Relaxed structures: Ge5Sn

Biaxial strain was applied to Ge5Sn in the (001) plane. Positive strain is tensile. Indices refer to the conventional cell of the ordered crystal (P2/m). On the cubic axes of the simpler crystal in which Sn and Ge aren't told apart, (001) is of the type {111}. The atoms and the rest of the lattice relaxed, so that the only stress is the imposed one.

Ge5Sn (P2/m), -1.2% biaxial strain in the (001) plane, relaxed in PBEsol (GPAW):
{"group": "P2/m", "cell": {"a": 7.066, "b": 4.074, "c": 10.155, "beta": 90.02}, "sites": [["Ge", "2m", 0.0096, 0, 0.1206], ["Ge", "2m", 0.3304, 0, 0.5288], ["Ge", "2n", 0.1634, 0.5, 0.4502], ["Ge", "2n", 0.1648, 0.5, 0.2042], ["Ge", "2n", 0.4896, 0.5, 0.1209], ["Sn", "2m", 0.3308, 0, 0.7857]]}

Ge5Sn (P2/m), +1.2% biaxial strain in the (001) plane, relaxed in PBEsol (GPAW):
{"group": "P2/m", "cell": {"a": 7.238, "b": 4.173, "c": 10.03, "beta": 90.07}, "sites": [["Ge", "2m", 0.01, 0, 0.8775], ["Ge", "2m", 0.3308, 0, 0.4724], ["Ge", "2n", 0.1643, 0.5, 0.5478], ["Ge", "2n", 0.165, 0.5, 0.7972], ["Ge", "2n", 0.4898, 0.5, 0.8771], ["Sn", "2m", 0.3312, 0, 0.2114]]}

Ge5Sn (P2/m), +2.4% biaxial strain in the (001) plane, relaxed in PBEsol (GPAW):
{"group": "P2/m", "cell": {"a": 7.323, "b": 4.222, "c": 9.977, "beta": 90.1}, "sites": [["Ge", "2m", 0.0101, 0, 0.8766], ["Ge", "2m", 0.331, 0, 0.4729], ["Ge", "2n", 0.1647, 0.5, 0.547], ["Ge", "2n", 0.1651, 0.5, 0.798], ["Ge", "2n", 0.4899, 0.5, 0.8762], ["Sn", "2m", 0.3314, 0, 0.2101]]}

Ge5Sn (P2/m), +2.4% biaxial strain in the (001) plane, other dimensions held, relaxed in PBEsol (GPAW):
{"group": "P2/m", "cell": {"a": 7.323, "b": 4.222, "c": 10.089, "beta": 90.02}, "sites": [["Ge", "2m", 0.0099, 0, 0.8773], ["Ge", "2m", 0.3311, 0, 0.4721], ["Ge", "2n", 0.1647, 0.5, 0.5474], ["Ge", "2n", 0.1652, 0.5, 0.7974], ["Ge", "2n", 0.4899, 0.5, 0.8769], ["Sn", "2m", 0.3314, 0, 0.2107]]}
